Relaxed structures: LuAgS2

Biaxial strain was applied to LuAgS2 in the (100) plane. Positive strain is tensile. The atoms and the rest of the lattice relaxed, so that the only stress is the imposed one.

LuAgS2 (I41/amd), unstable to distortion according to a learned potential, relaxed in PBEsol:
{"group": "I4_1/amd", "origin": 2, "cell": {"a": 5.294, "c": 11.505}, "sites": [["Ag", "4b", 0, 0.25, 0.375], ["Lu", "4a", 0, 0.25, 0.875], ["S", "8e", 0, 0.25, 0.1057]]}

LuAgS2 (I41/amd), -1.6% biaxial strain in the (100) plane, relaxed in PBEsol:
{"group": "Imma", "cell": {"a": 5.209, "b": 5.35, "c": 11.322}, "sites": [["Ag", "4e", 0, 0.25, 0.6242], ["Lu", "4e", 0, 0.25, 0.1238], ["S", "4e", 0, 0.25, 0.3574], ["S", "4e", 0, 0.25, 0.8907]]}

LuAgS2 (I41/amd), -0.8% biaxial strain in the (100) plane, relaxed in PBEsol:
{"group": "Imma", "cell": {"a": 5.251, "b": 5.321, "c": 11.414}, "sites": [["Ag", "4e", 0, 0.25, 0.8746], ["Lu", "4e", 0, 0.25, 0.3755], ["S", "4e", 0, 0.25, 0.1434], ["S", "4e", 0, 0.25, 0.6074]]}

LuAgS2 (I41/amd), +0.8% biaxial strain in the (100) plane, relaxed in PBEsol:
{"group": "Imma", "cell": {"a": 5.262, "b": 5.336, "c": 11.598}, "sites": [["Ag", "4e", 0, 0.25, 0.1278], ["Lu", "4e", 0, 0.25, 0.6246], ["S", "4e", 0, 0.25, 0.3954], ["S", "4e", 0, 0.25, 0.8538]]}

LuAgS2 (I41/amd), +1.6% biaxial strain in the (100) plane, relaxed in PBEsol:
{"group": "Imma", "cell": {"a": 5.231, "b": 5.378, "c": 11.69}, "sites": [["Ag", "4e", 0, 0.25, 0.3315], ["Lu", "4e", 0, 0.25, 0.8734], ["S", "4e", 0, 0.25, 0.1015], ["S", "4e", 0, 0.25, 0.6469]]}

LuAgS2 (I41/amd), +1.6% biaxial strain in the (100) plane, other dimensions held, relaxed in PBEsol:
{"group": "Imma", "cell": {"a": 5.294, "b": 5.378, "c": 11.69}, "sites": [["Ag", "4e", 0, 0.25, 0.374], ["Lu", "4e", 0, 0.25, 0.8755], ["S", "4e", 0, 0.25, 0.1036], ["S", "4e", 0, 0.25, 0.6472]]}
